Relaxed structures: C2Cl4S2

Hydrostatic pressure was applied to C2Cl4S2. The atoms and the lattice relaxed at each pressure.

C2Cl4S2 (P21/c), relaxed in r2SCAN+D3(BJ) (our DFT code):
{"group": "P2_1/c", "cell": {"a": 6.326, "b": 5.979, "c": 9.378, "beta": 98.85}, "sites": [["C", "4e", 0.1706, 0.585, 0.5501], ["Cl", "4e", 0.2533, 0.6361, 0.0226], ["Cl", "4e", 0.3826, 0.05, 0.1664], ["S", "4e", 0.0843, 0.0667, 0.8831]]}

C2Cl4S2 (P21/c), relaxed in HSE06+D3(BJ) (our DFT code):
{"group": "P2_1/c", "cell": {"a": 6.421, "b": 5.981, "c": 9.32, "beta": 99.15}, "sites": [["C", "4e", 0.1686, 0.5834, 0.5507], ["Cl", "4e", 0.2502, 0.6401, 0.0231], ["Cl", "4e", 0.3759, 0.0524, 0.1662], ["S", "4e", 0.0812, 0.0664, 0.8832]]}

C2Cl4S2 (P21/c), relaxed in optB88-vdW (SIESTA):
{"group": "P2_1/c", "cell": {"a": 6.417, "b": 5.914, "c": 9.209, "beta": 98.64}, "sites": [["C", "4e", 0.1705, 0.5868, 0.5497], ["Cl", "4e", 0.2529, 0.6249, 0.0208], ["Cl", "4e", 0.3867, 0.0537, 0.167], ["S", "4e", 0.082, 0.0671, 0.8759]]}

C2Cl4S2 (P21/c), at 1.5 GPa, relaxed in r2SCAN+D3(BJ) (our DFT code):
{"group": "P2_1/c", "cell": {"a": 6.23, "b": 5.737, "c": 8.945, "beta": 98.41}, "sites": [["C", "4e", 0.1728, 0.5889, 0.5498], ["Cl", "4e", 0.2544, 0.6207, 0.0205], ["Cl", "4e", 0.3903, 0.0522, 0.1671], ["S", "4e", 0.0822, 0.0666, 0.875]]}

C2Cl4S2 (P21/c), at 1.5 GPa, relaxed in rVV10 (our DFT code):
{"group": "P2_1/c", "cell": {"a": 6.254, "b": 5.707, "c": 8.897, "beta": 98.25}, "sites": [["C", "4e", 0.1731, 0.5904, 0.5501], ["Cl", "4e", 0.2549, 0.6144, 0.0206], ["Cl", "4e", 0.3926, 0.0533, 0.1685], ["S", "4e", 0.0827, 0.0664, 0.8723]]}

C2Cl4S2 (P21/c), at 1.5 GPa, relaxed in HSE06+D3(BJ) (our DFT code):
{"group": "P2_1/c", "cell": {"a": 6.26, "b": 5.731, "c": 8.905, "beta": 98.53}, "sites": [["C", "4e", 0.1721, 0.5879, 0.5503], ["Cl", "4e", 0.253, 0.6237, 0.0209], ["Cl", "4e", 0.3862, 0.0535, 0.1671], ["S", "4e", 0.081, 0.0666, 0.8757]]}

C2Cl4S2 (P21/c), at 3 GPa, relaxed in r2SCAN+D3(BJ) (our DFT code):
{"group": "P2_1/c", "cell": {"a": 6.162, "b": 5.606, "c": 8.712, "beta": 98.19}, "sites": [["C", "4e", 0.1741, 0.5914, 0.5496], ["Cl", "4e", 0.2548, 0.6118, 0.0191], ["Cl", "4e", 0.395, 0.0531, 0.1676], ["S", "4e", 0.0814, 0.0663, 0.8704]]}

C2Cl4S2 (P21/c), at 3 GPa, relaxed in rVV10 (our DFT code):
{"group": "P2_1/c", "cell": {"a": 6.196, "b": 5.594, "c": 8.693, "beta": 98.1}, "sites": [["C", "4e", 0.1742, 0.5926, 0.5499], ["Cl", "4e", 0.255, 0.6066, 0.0191], ["Cl", "4e", 0.3967, 0.0539, 0.1688], ["S", "4e", 0.0818, 0.0662, 0.8682]]}

C2Cl4S2 (P21/c), at 3 GPa, relaxed in HSE06+D3(BJ) (our DFT code):
{"group": "P2_1/c", "cell": {"a": 6.169, "b": 5.596, "c": 8.673, "beta": 98.25}, "sites": [["C", "4e", 0.1739, 0.5905, 0.5501], ["Cl", "4e", 0.2539, 0.6143, 0.0195], ["Cl", "4e", 0.392, 0.0539, 0.1676], ["S", "4e", 0.0808, 0.0665, 0.8711]]}

C2Cl4S2 (P21/c), at 6 GPa, relaxed in r2SCAN+D3(BJ) (our DFT code):
{"group": "P2_1/c", "cell": {"a": 6.061, "b": 5.441, "c": 8.423, "beta": 97.96}, "sites": [["C", "4e", 0.1759, 0.5948, 0.5495], ["Cl", "4e", 0.2549, 0.6003, 0.017], ["Cl", "4e", 0.4014, 0.0537, 0.1683], ["S", "4e", 0.0808, 0.0659, 0.8645]]}

C2Cl4S2 (P21/c), at 6 GPa, relaxed in rVV10 (our DFT code):
{"group": "P2_1/c", "cell": {"a": 6.098, "b": 5.445, "c": 8.43, "beta": 97.89}, "sites": [["C", "4e", 0.1758, 0.5957, 0.5496], ["Cl", "4e", 0.255, 0.5963, 0.0169], ["Cl", "4e", 0.4027, 0.0543, 0.1694], ["S", "4e", 0.0813, 0.066, 0.8628]]}

C2Cl4S2 (P21/c), at 6 GPa, relaxed in HSE06+D3(BJ) (our DFT code):
{"group": "P2_1/c", "cell": {"a": 6.046, "b": 5.424, "c": 8.378, "beta": 97.96}, "sites": [["C", "4e", 0.1761, 0.5942, 0.5499], ["Cl", "4e", 0.2545, 0.602, 0.0173], ["Cl", "4e", 0.3996, 0.054, 0.1684], ["S", "4e", 0.0806, 0.0661, 0.8652]]}

C2Cl4S2 (P21/c), at 6 GPa, relaxed in optB88-vdW (SIESTA):
{"group": "P2_1/c", "cell": {"a": 6.143, "b": 5.459, "c": 8.422, "beta": 97.97}, "sites": [["C", "4e", 0.1753, 0.5956, 0.5492], ["Cl", "4e", 0.2542, 0.5939, 0.0155], ["Cl", "4e", 0.404, 0.0558, 0.1692], ["S", "4e", 0.0804, 0.0668, 0.8604]]}
